Relaxed structures: Rb2TeO3

Biaxial strain was applied to Rb2TeO3 in the (010) plane. Positive strain is tensile. The atoms and the rest of the lattice relaxed, so that the only stress is the imposed one.

Rb2TeO3 (C2/m), unstable to distortion according to a learned potential, relaxed in PBEsol (VASP):
{"group": "C2/m", "cell": {"a": 11.623, "b": 6.441, "c": 7.454, "beta": 96.22}, "sites": [["O", "4i", 0.1813, 0, 0.278], ["O", "8j", 0.1128, 0.2754, 0.7889], ["Rb", "2a", 0, 0, 0], ["Rb", "2c", 0, 0, 0.5], ["Rb", "4i", 0.1839, 0.5, 0.1384], ["Te", "4i", 0.1591, 0.5, 0.6542]]}

Rb2TeO3 (C2/m), -2% biaxial strain in the (010) plane, relaxed in PBEsol (VASP):
{"group": "C2/m", "cell": {"a": 11.392, "b": 6.537, "c": 7.305, "beta": 96.19}, "sites": [["O", "4i", 0.1832, 0, 0.2792], ["O", "8j", 0.1074, 0.2788, 0.7877], ["Rb", "2a", 0, 0, 0], ["Rb", "2c", 0, 0, 0.5], ["Rb", "4i", 0.1818, 0.5, 0.1387], ["Te", "4i", 0.1545, 0.5, 0.65]]}

Rb2TeO3 (C2/m), -1% biaxial strain in the (010) plane, relaxed in PBEsol (VASP):
{"group": "C2/m", "cell": {"a": 11.508, "b": 6.486, "c": 7.38, "beta": 96.19}, "sites": [["O", "4i", 0.1822, 0, 0.279], ["O", "8j", 0.1103, 0.277, 0.7885], ["Rb", "2a", 0, 0, 0], ["Rb", "2c", 0, 0, 0.5], ["Rb", "4i", 0.1829, 0.5, 0.1388], ["Te", "4i", 0.1569, 0.5, 0.6521]]}

Rb2TeO3 (C2/m), +1% biaxial strain in the (010) plane, relaxed in PBEsol (VASP):
{"group": "C2/m", "cell": {"a": 11.741, "b": 6.399, "c": 7.529, "beta": 96.19}, "sites": [["O", "4i", 0.1805, 0, 0.2765], ["O", "8j", 0.115, 0.2739, 0.7893], ["Rb", "2a", 0, 0, 0], ["Rb", "2c", 0, 0, 0.5], ["Rb", "4i", 0.1849, 0.5, 0.1378], ["Te", "4i", 0.1614, 0.5, 0.6563]]}

Rb2TeO3 (C2/m), +2% biaxial strain in the (010) plane, relaxed in PBEsol (VASP):
{"group": "C2/m", "cell": {"a": 11.857, "b": 6.361, "c": 7.603, "beta": 96.19}, "sites": [["O", "4i", 0.1799, 0, 0.2744], ["O", "8j", 0.1169, 0.2725, 0.7895], ["Rb", "2a", 0, 0, 0], ["Rb", "2c", 0, 0, 0.5], ["Rb", "4i", 0.1859, 0.5, 0.1367], ["Te", "4i", 0.1635, 0.5, 0.6583]]}

Rb2TeO3 (C2/m), +2% biaxial strain in the (010) plane, other dimensions held, relaxed in PBEsol (VASP):
{"group": "C2/m", "cell": {"a": 11.857, "b": 6.44, "c": 7.603, "beta": 96.19}, "sites": [["O", "4i", 0.1803, 0, 0.2739], ["O", "8j", 0.1166, 0.2746, 0.79], ["Rb", "2a", 0, 0, 0], ["Rb", "2c", 0, 0, 0.5], ["Rb", "4i", 0.187, 0.5, 0.1365], ["Te", "4i", 0.163, 0.5, 0.6591]]}
